Relaxed structures: SiO2

In SiO2, every O atom was replaced by S or Se. Each began in the structure of SiO2, and the atoms and the lattice relaxed within its symmetry.

SiS2 (P3121), relaxed in PBEsol (VASP):
{"group": "P3_121", "cell": {"a": 5.68, "c": 6.759}, "sites": [["S", "6c", 0.0485, 0.682, 0.4026], ["Si", "3a", 0, 0.4533, "2/3"]]}
